Relaxed structures: Y4CuO7

In Y4CuO7, every Y atom was replaced by Sc or In. Each began in the structure of Y4CuO7, and the atoms and the lattice relaxed within its symmetry.

Y4CuO7 (C2/m), unstable to distortion according to a learned potential, relaxed in PBEsol:
{"group": "C2/m", "cell": {"a": 12.411, "b": 3.832, "c": 8.808, "beta": 133.63}, "sites": [["Cu", "2a", 0, 0, 0], ["O", "2b", 0, 0.5, 0], ["O", "4i", 0.0896, 0, 0.8912], ["O", "4i", 0.1339, 0.5, 0.6979], ["O", "4i", 0.2049, 0, 0.5564], ["Y", "4i", 0.0868, 0.5, 0.3957], ["Y", "4i", 0.2465, 0.5, 0.155]]}

Y4CuO7 (C2/m), unstable to distortion according to a learned potential, relaxed in r2SCAN+rVV10:
{"group": "C2/m", "cell": {"a": 12.488, "b": 3.838, "c": 8.83, "beta": 133.78}, "sites": [["Cu", "2a", 0, 0, 0], ["O", "2b", 0, 0.5, 0], ["O", "4i", 0.0884, 0, 0.8902], ["O", "4i", 0.1339, 0.5, 0.6991], ["O", "4i", 0.2054, 0, 0.5571], ["Y", "4i", 0.0862, 0.5, 0.3938], ["Y", "4i", 0.2463, 0.5, 0.1544]]}

Y4CuO7 (C2/m), unstable to distortion according to a learned potential, relaxed in HSE06:
{"group": "C2/m", "cell": {"a": 12.438, "b": 3.847, "c": 8.903, "beta": 133.62}, "sites": [["Cu", "2a", 0, 0, 0], ["O", "2b", 0, 0.5, 0], ["O", "4i", 0.0914, 0, 0.8937], ["O", "4i", 0.1337, 0.5, 0.6969], ["O", "4i", 0.2052, 0, 0.5573], ["Y", "4i", 0.0876, 0.5, 0.3982], ["Y", "4i", 0.247, 0.5, 0.1557]]}

Sc4CuO7 (C2/m), unstable to distortion according to a learned potential, relaxed in PBEsol:
{"group": "C2/m", "cell": {"a": 11.424, "b": 3.677, "c": 8.241, "beta": 131.37}, "sites": [["Cu", "2a", 0, 0, 0], ["O", "2b", 0, 0.5, 0], ["O", "4i", 0.0577, 0, 0.6947], ["O", "4i", 0.1462, 0.5, 0.4408], ["O", "4i", 0.2083, 0, 0.1136], ["Sc", "4i", 0.0912, 0.5, 0.8402], ["Sc", "4i", 0.1784, 0, 0.5843]]}

Sc4CuO7 (C2/m), unstable to distortion according to a learned potential, relaxed in r2SCAN+rVV10:
{"group": "C2/m", "cell": {"a": 11.484, "b": 3.673, "c": 8.247, "beta": 131.5}, "sites": [["Cu", "2a", 0, 0, 0], ["O", "2b", 0, 0.5, 0], ["O", "4i", 0.0578, 0, 0.695], ["O", "4i", 0.1461, 0.5, 0.44], ["O", "4i", 0.2088, 0, 0.1157], ["Sc", "4i", 0.091, 0.5, 0.8401], ["Sc", "4i", 0.1799, 0, 0.5869]]}

Sc4CuO7 (C2/m), unstable to distortion according to a learned potential, relaxed in HSE06:
{"group": "C2/m", "cell": {"a": 11.435, "b": 3.69, "c": 8.272, "beta": 130.75}, "sites": [["Cu", "2a", 0, 0, 0], ["O", "2b", 0, 0.5, 0], ["O", "4i", 0.058, 0, 0.6939], ["O", "4i", 0.1456, 0.5, 0.4395], ["O", "4i", 0.2071, 0, 0.109], ["Sc", "4i", 0.0923, 0.5, 0.841], ["Sc", "4i", 0.1757, 0, 0.5795]]}

In4CuO7 (C2/m), unstable to distortion according to a learned potential, relaxed in PBEsol:
{"group": "C2/m", "cell": {"a": 11.693, "b": 3.683, "c": 9.296, "beta": 125.2}, "sites": [["Cu", "2a", 0, 0, 0], ["In", "4i", 0.1207, 0.5, 0.4711], ["In", "4i", 0.2432, 0, 0.847], ["O", "2b", 0, 0.5, 0], ["O", "4i", 0.0941, 0.5, 0.6859], ["O", "4i", 0.1629, 0, 0.0087], ["O", "4i", 0.2321, 0, 0.5989]]}

In4CuO7 (C2/m), unstable to distortion according to a learned potential, relaxed in r2SCAN+rVV10:
{"group": "C2/m", "cell": {"a": 11.73, "b": 3.679, "c": 9.207, "beta": 126.1}, "sites": [["Cu", "2a", 0, 0, 0], ["In", "4i", 0.1188, 0.5, 0.4665], ["In", "4i", 0.2457, 0, 0.8491], ["O", "2b", 0, 0.5, 0], ["O", "4i", 0.0967, 0.5, 0.6869], ["O", "4i", 0.1591, 0, 0.0012], ["O", "4i", 0.2314, 0, 0.5977]]}

In4CuO7 (C2/m), unstable to distortion according to a learned potential, relaxed in HSE06:
{"group": "C2/m", "cell": {"a": 11.65, "b": 3.685, "c": 9.3, "beta": 124.79}, "sites": [["Cu", "2a", 0, 0, 0], ["In", "4i", 0.1226, 0.5, 0.4755], ["In", "4i", 0.2432, 0, 0.8483], ["O", "2b", 0, 0.5, 0], ["O", "4i", 0.0909, 0.5, 0.6841], ["O", "4i", 0.1657, 0, 0.0125], ["O", "4i", 0.2328, 0, 0.6001]]}

In4CuO7 (C2/m), held on the lattice of Y4CuO7, relaxed in r2SCAN:
{"group": "C2/m", "cell": {"a": 12.497, "b": 3.847, "c": 8.885, "beta": 133.69}, "sites": [["Cu", "2a", 0, 0, 0], ["In", "4i", 0.1021, 0.5, 0.4311], ["In", "4i", 0.2446, 0.5, 0.1411], ["O", "2b", 0, 0.5, 0], ["O", "4i", 0.1175, 0.5, 0.6995], ["O", "4i", 0.1191, 0, 0.9385], ["O", "4i", 0.2116, 0, 0.5675]]}

In4CuO7 (C2/m), held on the lattice of Y4CuO7, relaxed in PBEsol:
{"group": "C2/m", "cell": {"a": 12.411, "b": 3.832, "c": 8.808, "beta": 133.63}, "sites": [["Cu", "2a", 0, 0, 0], ["In", "4i", 0.0999, 0.5, 0.425], ["In", "4i", 0.2451, 0.5, 0.1427], ["O", "2b", 0, 0.5, 0], ["O", "4i", 0.115, 0, 0.9323], ["O", "4i", 0.1194, 0.5, 0.7005], ["O", "4i", 0.2114, 0, 0.5664]]}

In4CuO7 (C2/m), held on the lattice of Y4CuO7, relaxed in r2SCAN+rVV10:
{"group": "C2/m", "cell": {"a": 12.488, "b": 3.838, "c": 8.83, "beta": 133.78}, "sites": [["Cu", "2a", 0, 0, 0], ["In", "4i", 0.0998, 0.5, 0.4258], ["In", "4i", 0.2452, 0.5, 0.1425], ["O", "2b", 0, 0.5, 0], ["O", "4i", 0.1161, 0, 0.9334], ["O", "4i", 0.1191, 0.5, 0.7001], ["O", "4i", 0.2105, 0, 0.5655]]}

In4CuO7 (C2/m), held on the lattice of Y4CuO7, relaxed in HSE06:
{"group": "C2/m", "cell": {"a": 12.437, "b": 3.847, "c": 8.903, "beta": 133.62}, "sites": [["Cu", "2a", 0, 0, 0], ["In", "4i", 0.1051, 0.5, 0.4387], ["In", "4i", 0.2435, 0.5, 0.1385], ["O", "2b", 0, 0.5, 0], ["O", "4i", 0.1154, 0.5, 0.6988], ["O", "4i", 0.123, 0, 0.9439], ["O", "4i", 0.2131, 0, 0.5698]]}
